Relaxed structures: HfTi4Se10

Biaxial strain was applied to HfTi4Se10 in the (0001) plane. Positive strain is tensile. The atoms and the rest of the lattice relaxed, so that the only stress is the imposed one.

HfTi4Se10 (P-3m1), -3.6% biaxial strain in the (0001) plane, relaxed in PBE+D3(BJ) (VASP):
{"group": "P-3m1", "cell": {"a": 3.407, "c": 29.98}, "sites": [["Hf", "1b", 0, 0, 0.5], ["Se", "2d", "1/3", "2/3", 0.1517], ["Se", "2d", "1/3", "2/3", 0.3495], ["Se", "2d", "1/3", "2/3", 0.5576], ["Se", "2d", "1/3", "2/3", 0.7563], ["Se", "2d", "1/3", "2/3", 0.9541], ["Ti", "2c", 0, 0, 0.0988], ["Ti", "2c", 0, 0, 0.2966]]}

HfTi4Se10 (P-3m1), -3.6% biaxial strain in the (0001) plane, other dimensions held, relaxed in PBE+D3(BJ) (VASP):
{"group": "P-3m1", "cell": {"a": 3.407, "c": 29.416}, "sites": [["Hf", "1b", 0, 0, 0.5], ["Se", "2d", "1/3", "2/3", 0.1525], ["Se", "2d", "1/3", "2/3", 0.3502], ["Se", "2d", "1/3", "2/3", 0.5585], ["Se", "2d", "1/3", "2/3", 0.7571], ["Se", "2d", "1/3", "2/3", 0.9548], ["Ti", "2c", 0, 0, 0.0989], ["Ti", "2c", 0, 0, 0.2966]]}
